Crystal record: Au7Ga (Fm-3m)

Au7Ga was modelled from Rh7Ga (Fm-3m) by replacing Rh by Au.

Method
We optimised the atoms and lattice with plane-wave r2SCAN in our DFT code, keeping the symmetry. We then ran the hybrid HSE06 (our DFT code) and PBEsol+SOC (VASP) on the result. For comparison we relaxed it with PBEsol (our DFT code).

Computing times, on virtual CPUs of a shared AMD EPYC server
Method | k-points | One run
r2SCAN (our DFT code) | 9×9×9 | 34 s on 1 CPU
PBEsol (our DFT code) | 9×9×9 | 28 s on 1 CPU
PBEsol+SOC (VASP) | 9×9×9 | not given
OFR2 (VASP) | 9×9×9 | not given
r2SCAN+SOC (our DFT code) | 9×9×9 | 57 s on 2 CPUs
HSE06 (our DFT code) | 7×7×7 | 35 s on 8 CPUs
HSEsol (our DFT code) | 7×7×7 | 35 s on 8 CPUs
One run is the wall time to compute the 8-atom cell from scratch, at fixed geometry with those k-points, plus any analysis of its bands, orbitals and charges, which differs between methods.

A machine-learned potential finds that this structure, once disturbed, distorts and gains at least 8 meV per atom. HSE06 tends to make a metal's bands too wide and its moments too large, so a GGA is often nearer to measurement. The density of states is a broadened average over interpolated bands, and can be 20% or more from the value at the Fermi level itself.

Structure
The crystal is cubic (Fm-3m). Its primitive cell in POSCAR format:
Au7Ga
1.0
0 4.1115 4.1115
4.1115 0 4.1115
4.1115 4.1115 0
Ga Au
1 7
Direct
0.5 0.5 0.5
0 0 0
0.5 0 0
0.5 0 0.5
0 0.5 0.5
0 0.5 0
0.5 0.5 0
0 0 0.5

Properties
Formation energy (eV/atom): r2SCAN gives −0.021, PBEsol gives −0.046
Volume per atom (Å³): r2SCAN gives 17.38, PBEsol gives 16.91
Bulk modulus (GPa): PBEsol gives 162
Density of states at E_F (states/eV per atom): r2SCAN gives 0.30, HSE06 gives 0.23, PBEsol gives 0.34, PBEsol+SOC gives 0.37
Highest phonon at Γ (cm⁻¹): PBEsol gives 158

It has no band gap in r2SCAN, and the states at the Fermi level are mainly Au s and Au d. It has none in HSE06 or HSEsol either.

Stability
At 0 K, PBEsol finds a vibration that is very soft or unstable.